Relaxed structures: Pd2CuAl

The amount of Fe in Pd2CuAl was varied, by putting it in place of one Pd atom in cells of 32, 20 and 8 atoms. In each cell the atoms and the lattice relaxed.

Pd2CuAl (I4/mmm), relaxed in PBEsol:
{"group": "I4/mmm", "cell": {"a": 3.997, "c": 6.711}, "sites": [["Al", "2b", 0, 0, 0.5], ["Cu", "2a", 0, 0, 0], ["Pd", "4d", 0, 0.5, 0.25]]}

Pd2CuAl (I4/mmm), relaxed in HSE06:
{"group": "I4/mmm", "cell": {"a": 4.037, "c": 6.709}, "sites": [["Al", "2b", 0, 0, 0.5], ["Cu", "2a", 0, 0, 0], ["Pd", "4d", 0, 0.5, 0.25]]}

Pd2CuAl (I4/mmm), relaxed in HISS:
{"group": "I4/mmm", "cell": {"a": 4.042, "c": 6.665}, "sites": [["Al", "2b", 0, 0, 0.5], ["Cu", "2a", 0, 0, 0], ["Pd", "4d", 0, 0.5, 0.25]]}

Fe substituting for Pd in Pd2CuAl (I4/mmm), 6.25% Fe, spin-polarized, relaxed in PBEsol:
{"group": "I-4m2", "cell": {"a": 7.957, "c": 13.465}, "sites": [["Al", "8i", 0, 0.2495, 0.1259], ["Al", "8i", 0, 0.251, 0.624], ["Cu", "8i", 0, 0.2489, 0.3736], ["Cu", "8i", 0, 0.2578, 0.8739], ["Fe", "2d", 0, 0.5, 0.75], ["Pd", "2a", 0, 0, 0], ["Pd", "2b", 0, 0, 0.5], ["Pd", "2c", 0, 0.5, 0.25], ["Pd", "4e", 0, 0, 0.248], ["Pd", "4f", 0, 0.5, 0.0027], ["Pd", "8g", 0.2495, 0.2495, 0], ["Pd", "8h", 0.2461, 0.2539, 0.75]]}

Fe substituting for Pd in Pd2CuAl (I4/mmm), 6.25% Fe, spin-polarized, relaxed in HSE06 (doubtful):
{"group": "I-4m2", "cell": {"a": 8.061, "c": 13.448}, "sites": [["Al", "8i", 0, 0.247, 0.6225], ["Al", "8i", 0, 0.249, 0.1258], ["Cu", "8i", 0, 0.2493, 0.3737], ["Cu", "8i", 0, 0.2561, 0.8743], ["Fe", "2d", 0, 0.5, 0.75], ["Pd", "2a", 0, 0, 0], ["Pd", "2b", 0, 0, 0.5], ["Pd", "2c", 0, 0.5, 0.25], ["Pd", "4e", 0, 0, 0.2481], ["Pd", "4f", 0, 0.5, 0.0027], ["Pd", "8g", 0.2493, 0.2493, 0], ["Pd", "8h", 0.2469, 0.2531, 0.75]]}

Fe substituting for Pd in Pd2CuAl (I4/mmm), 6.25% Fe, spin-polarized, relaxed in HISS (doubtful):
{"group": "I-4m2", "cell": {"a": 8.063, "c": 13.39}, "sites": [["Al", "8i", 0, 0.2464, 0.6222], ["Al", "8i", 0, 0.2491, 0.1257], ["Cu", "8i", 0, 0.2495, 0.3739], ["Cu", "8i", 0, 0.2554, 0.8744], ["Fe", "2d", 0, 0.5, 0.75], ["Pd", "2a", 0, 0, 0], ["Pd", "2b", 0, 0, 0.5], ["Pd", "2c", 0, 0.5, 0.25], ["Pd", "4e", 0, 0, 0.2483], ["Pd", "4f", 0, 0.5, 0.0023], ["Pd", "8g", 0.2493, 0.2493, 0], ["Pd", "8h", 0.2473, 0.2527, 0.75]]}

Fe substituting for Pd in Pd2CuAl (I4/mmm), 10% Fe, spin-polarized, relaxed in PBEsol:
{"group": "I-4", "cell": {"a": 8.897, "c": 6.711}, "sites": [["Al", "2c", 0, 0.5, 0.25], ["Al", "8g", 0.0992, 0.797, 0.7528], ["Cu", "2d", 0, 0.5, 0.75], ["Cu", "8g", 0.0991, 0.8067, 0.2528], ["Fe", "2b", 0, 0, 0.5], ["Pd", "2a", 0, 0, 0], ["Pd", "8g", 0.0992, 0.2959, 0.4958], ["Pd", "8g", 0.0996, 0.3009, 0.0041]]}

Fe substituting for Pd in Pd2CuAl (I4/mmm), 10% Fe, spin-polarized, relaxed in HSE06:
{"group": "I-4", "cell": {"a": 9.009, "c": 6.731}, "sites": [["Al", "2d", 0, 0.5, 0.75], ["Al", "8g", 0.1005, 0.205, 0.2567], ["Cu", "2c", 0, 0.5, 0.25], ["Cu", "8g", 0.0996, 0.1945, 0.751], ["Fe", "2a", 0, 0, 0], ["Pd", "2b", 0, 0, 0.5], ["Pd", "8g", 0.0984, 0.703, 0.9959], ["Pd", "8g", 0.1009, 0.699, 0.5036]]}

Fe substituting for Pd in Pd2CuAl (I4/mmm), 10% Fe, spin-polarized, relaxed in HISS:
{"group": "I-4", "cell": {"a": 9.018, "c": 6.696}, "sites": [["Al", "2c", 0, 0.5, 0.25], ["Al", "8g", 0.1007, 0.7951, 0.7573], ["Cu", "2d", 0, 0.5, 0.75], ["Cu", "8g", 0.0997, 0.805, 0.2505], ["Fe", "2b", 0, 0, 0.5], ["Pd", "2a", 0, 0, 0], ["Pd", "8g", 0.0985, 0.2973, 0.4961], ["Pd", "8g", 0.1011, 0.3011, 0.0032]]}

Fe substituting for Pd in Pd2CuAl (I4/mmm), 25% Fe, spin-polarized, relaxed in PBEsol:
8
Lattice="-1.9738 1.9738 3.3496 1.9738 -1.9738 3.3496 3.9545 3.9545 0" pbc="T T T"
Cu 0.053 0.053 0
Al 1.983 1.983 0
Pd 1.976 0.002 1.675
Fe 0.002 1.976 1.675
Pd 3.953 1.979 1.675
Pd 1.979 3.953 1.675
Cu 1.924 1.924 3.35
Al 3.949 3.949 3.35

Fe substituting for Pd in Pd2CuAl (I4/mmm), 25% Fe, spin-polarized, relaxed in HSE06 (doubtful):
8
Lattice="-1.9646 1.9646 3.457 1.9646 -1.9646 3.457 4.027 4.027 0" pbc="T T T"
Cu 0.044 0.044 0
Al 2.075 2.075 0
Pd 1.989 0.024 1.728
Fe 0.024 1.989 1.728
Pd 4.003 2.038 1.728
Pd 2.038 4.003 1.728
Cu 1.97 1.97 3.457
Al 3.966 3.966 3.457

Fe substituting for Pd in Pd2CuAl (I4/mmm), 25% Fe, spin-polarized, relaxed in HISS (doubtful):
8
Lattice="-1.9758 1.9758 3.3837 1.9758 -1.9758 3.3837 4.0845 4.0845 0" pbc="T T T"
Cu 0.037 0.037 0
Al 2.106 2.106 0
Pd 2.009 0.033 1.692
Fe 0.033 2.009 1.692
Pd 4.051 2.075 1.692
Pd 2.075 4.051 1.692
Cu 2.005 2.005 3.384
Al 4.02 4.02 3.384
